Relaxed structures: RhAl

In RhAl, one Al atom in 16 was replaced by Nb or Re. All runs used one cell of 32 atoms, in which the atoms and the lattice relaxed.

RhAl (Pm-3m), relaxed in r2SCAN+D3(BJ)-ATM:
{"group": "Pm-3m", "cell": {"a": 2.97}, "sites": [["Al", "1b", 0.5, 0.5, 0.5], ["Rh", "1a", 0, 0, 0]]}

Nb substituting for Al in RhAl (Pm-3m), 1 in 16, relaxed in r2SCAN:
{"group": "Fm-3m", "cell": {"a": 11.984}, "sites": [["Al", "4a", 0, 0, 0], ["Al", "8c", 0.25, 0.25, 0.25], ["Al", "24d", 0, 0.25, 0.25], ["Al", "24e", 0, 0, 0.2472], ["Nb", "4b", 0, 0, 0.5], ["Rh", "32f", 0.1252, 0.1252, 0.1252], ["Rh", "32f", 0.126, 0.126, 0.374]]}

Nb substituting for Al in RhAl (Pm-3m), 1 in 16, relaxed in PBEsol:
{"group": "Fm-3m", "cell": {"a": 11.957}, "sites": [["Al", "4a", 0, 0, 0], ["Al", "8c", 0.25, 0.25, 0.25], ["Al", "24d", 0, 0.25, 0.25], ["Al", "24e", 0, 0, 0.2475], ["Nb", "4b", 0, 0, 0.5], ["Rh", "32f", 0.1252, 0.1252, 0.1252], ["Rh", "32f", 0.1259, 0.1259, 0.3741]]}

Nb substituting for Al in RhAl (Pm-3m), 1 in 16, relaxed in r2SCAN+D3(BJ)-ATM:
{"group": "Fm-3m", "cell": {"a": 11.953}, "sites": [["Al", "4a", 0, 0, 0], ["Al", "8c", 0.25, 0.25, 0.25], ["Al", "24d", 0, 0.25, 0.25], ["Al", "24e", 0, 0, 0.2472], ["Nb", "4b", 0, 0, 0.5], ["Rh", "32f", 0.1252, 0.1252, 0.1252], ["Rh", "32f", 0.126, 0.126, 0.374]]}

Re substituting for Al in RhAl (Pm-3m), 1 in 16, spin-polarized, relaxed in r2SCAN:
{"group": "Fm-3m", "cell": {"a": 11.964}, "sites": [["Al", "4a", 0, 0, 0], ["Al", "8c", 0.25, 0.25, 0.25], ["Al", "24d", 0, 0.25, 0.25], ["Al", "24e", 0, 0, 0.2503], ["Re", "4b", 0, 0, 0.5], ["Rh", "32f", 0.1248, 0.1248, 0.1248], ["Rh", "32f", 0.1265, 0.1265, 0.3735]]}

Re substituting for Al in RhAl (Pm-3m), 1 in 16, spin-polarized, relaxed in PBEsol:
{"group": "Fm-3m", "cell": {"a": 11.938}, "sites": [["Al", "4a", 0, 0, 0], ["Al", "8c", 0.25, 0.25, 0.25], ["Al", "24d", 0, 0.25, 0.25], ["Al", "24e", 0, 0, 0.2504], ["Re", "4b", 0, 0, 0.5], ["Rh", "32f", 0.1249, 0.1249, 0.1249], ["Rh", "32f", 0.1263, 0.1263, 0.3737]]}

Re substituting for Al in RhAl (Pm-3m), 1 in 16, spin-polarized, relaxed in r2SCAN+D3(BJ)-ATM:
{"group": "Fm-3m", "cell": {"a": 11.934}, "sites": [["Al", "4a", 0, 0, 0], ["Al", "8c", 0.25, 0.25, 0.25], ["Al", "24d", 0, 0.25, 0.25], ["Al", "24e", 0, 0, 0.2503], ["Re", "4b", 0, 0, 0.5], ["Rh", "32f", 0.1248, 0.1248, 0.1248], ["Rh", "32f", 0.1265, 0.1265, 0.3735]]}
